HfZrCS (R3m)

The starting structure is a calculated one from the Alexandria database (agm005199415).

How was it computed?
Structure relaxed by PBEsol in our DFT code. Relaxed separately: the machine-learned potential SevenNet-0, r2SCAN (our DFT code) and GAM (VASP).

Computing times, on virtual CPUs of a shared AMD EPYC server
Method | k-points | One run
PBEsol (our DFT code) | 12×12×12 | 31 s on 1 CPU
GAM (VASP) | 12×12×12 | not given
r2SCAN (our DFT code) | 12×12×12 | 64 s on 1 CPU
HSE06 (our DFT code) | 10×10×10 | 41 s on 6 CPUs
HSEsol+SOC (our DFT code) | 10×10×10 | 2.4 min on 16 CPUs
RPA@r2SCAN (VASP) | n/a | not given
SevenNet-0 | n/a | under 1 s on 1 CPU
One run is the wall time to compute the 4-atom cell from scratch, at fixed geometry with those k-points, plus any analysis of its bands, orbitals and charges, which differs between methods. The RPA's time for a cell covers about twenty starts of its program, on the primitive cell and several k-meshes, which count as one run.

The formation energy's elemental references include diamond-cubic C and the S8 molecule. GAM is a nonseparable gradient functional of the Minnesota family, made for molecules, including those with transition metals. The density of states is a broadened average over interpolated bands, and can be 20% or more from the value at the Fermi level itself.

What does the calculation predict?
Property | PBEsol | SevenNet-0 | r2SCAN | GAM
Formation energy (eV/atom) | −1.464 | −1.352 | −1.557 | −0.789
Volume per atom (Å³) | 14.74 | 15.28 | 15.18 | 15.13
Bulk modulus (GPa) | 185 | 162 | n/a | n/a
Density of states at E_F (states/eV per atom) | 0.10 | n/a | 0.10 | 0.11
Shear modulus (GPa) | 133 | 72 | n/a | n/a
Debye temperature from elasticity (K) | 520 | 390 | n/a | n/a
Highest phonon at Γ (cm⁻¹) | 592 | 445 | n/a | n/a

It has no band gap in PBEsol, and the states at the Fermi level are mainly Hf d and Zr d. It has none in HSE06 or HSEsol+SOC either.

What is known of its stability?
At 0 K, PBEsol finds no imaginary vibration in a supercell of 500 atoms. The RPA's numerical error is about 5 meV per atom in a crystal with a clear gap and 15 in one without, or at times three times that, so it doesn't resolve smaller differences. In RPA@r2SCAN (VASP), at the PBEsol geometry and so with some strain energy, this crystal's formation energy from the elements is −1.535 eV/atom.

Where are the atoms?
Trigonal, R3m (No. 160, hexagonal axes), with a = 3.352 Å, c = 18.180 Å
C 3a (0, 0, 0.6044)
S 3a (0, 0, 0.4318)
Zr 3a (0, 0, 0.1981)
Hf 3a (0, 0, 0.0004)